Relaxed structures: CoCu

The amount of Au in CoCu was varied, by putting it in place of one Cu atom (next to 3 Co and 9 Cu) in cells of 32 and 8 atoms. In each cell the atoms and the lattice relaxed.

CoCu (R-3m), spin-polarized, relaxed in r2SCAN:
{"group": "R-3m", "cell": {"a": 2.497, "c": 49.379}, "sites": [["Co", "6c", 0, 0, 0.0608], ["Co", "6c", 0, 0, 0.3127], ["Cu", "6c", 0, 0, 0.1878], ["Cu", "6c", 0, 0, 0.4366]]}

CoCu (R-3m), spin-polarized, relaxed in PBEsol:
{"group": "R-3m", "cell": {"a": 2.479, "c": 48.957}, "sites": [["Co", "6c", 0, 0, 0.0603], ["Co", "6c", 0, 0, 0.3126], ["Cu", "6c", 0, 0, 0.188], ["Cu", "6c", 0, 0, 0.4361]]}

Au substituting for Cu (next to 3 Co and 9 Cu) in CoCu (R-3m), 6.25% Au, spin-polarized, relaxed in r2SCAN:
{"group": "R3m", "cell": {"a": 5.024, "c": 49.717}, "sites": [["Au", "3a", 0, 0, 0.0629], ["Co", "3a", 0, 0, 0.1877], ["Co", "3a", 0, 0, 0.4401], ["Co", "3a", 0, 0, 0.5609], ["Co", "3a", 0, 0, 0.8137], ["Co", "9b", 0.0002, 0.5001, 0.1878], ["Co", "9b", 0.0039, 0.502, 0.4406], ["Co", "9b", 0.1667, 0.3335, 0.8942], ["Co", "9b", 0.167, 0.334, 0.1468], ["Cu", "3a", 0, 0, 0.3111], ["Cu", "3a", 0, 0, 0.6873], ["Cu", "3a", 0, 0, 0.9364], ["Cu", "9b", 0.0002, 0.5001, 0.0635], ["Cu", "9b", 0.0011, 0.5005, 0.3114], ["Cu", "9b", 0.1668, 0.3335, 0.2696], ["Cu", "9b", 0.169, 0.338, 0.0194]]}

Au substituting for Cu (next to 3 Co and 9 Cu) in CoCu (R-3m), 6.25% Au, spin-polarized, relaxed in PBEsol:
{"group": "R3m", "cell": {"a": 4.992, "c": 49.207}, "sites": [["Au", "3a", 0, 0, 0.9366], ["Co", "3a", 0, 0, 0.1863], ["Co", "3a", 0, 0, 0.4396], ["Co", "3a", 0, 0, 0.5595], ["Co", "3a", 0, 0, 0.8122], ["Co", "9b", 0, 0.5, 0.4396], ["Co", "9b", 0.0009, 0.5005, 0.1866], ["Co", "9b", 0.1669, 0.3337, 0.1455], ["Co", "9b", 0.1686, 0.3371, 0.8922], ["Cu", "3a", 0, 0, 0.0641], ["Cu", "3a", 0, 0, 0.3126], ["Cu", "3a", 0, 0, 0.689], ["Cu", "9b", 0.0001, 0.5001, 0.0642], ["Cu", "9b", 0.0043, 0.5021, 0.3138], ["Cu", "9b", 0.1667, 0.3334, 0.2694], ["Cu", "9b", 0.1672, 0.3343, 0.0221]]}

Au substituting for Cu (next to 3 Co and 9 Cu) in CoCu (R-3m), 25% Au, spin-polarized, relaxed in r2SCAN:
8
Lattice="2.5917 0 0 -1.2959 -2.2445 0 0 1.4963 -16.6955" pbc="T T T"
Co 0 0 -15.799
Co 1.296 -0.748 -13.885
Au 1.296 0.748 -11.513
Cu 0 0 -9.164
Cu 1.296 -0.748 -7.145
Cu 0 -1.496 -5.107
Co 0 0 -3.057
Co 1.296 -0.748 -1.111

Au substituting for Cu (next to 3 Co and 9 Cu) in CoCu (R-3m), 25% Au, spin-polarized, relaxed in PBEsol:
8
Lattice="2.571 0 0 -1.2855 -2.2266 0 0 1.4844 -16.5268" pbc="T T T"
Co 0 0 -15.638
Co 1.286 -0.742 -13.754
Au 1.286 0.742 -11.422
Cu 0 0 -9.091
Cu 1.286 -0.742 -7.069
Cu 0 -1.484 -5.035
Co 0 0 -2.998
Co 1.286 -0.742 -1.101
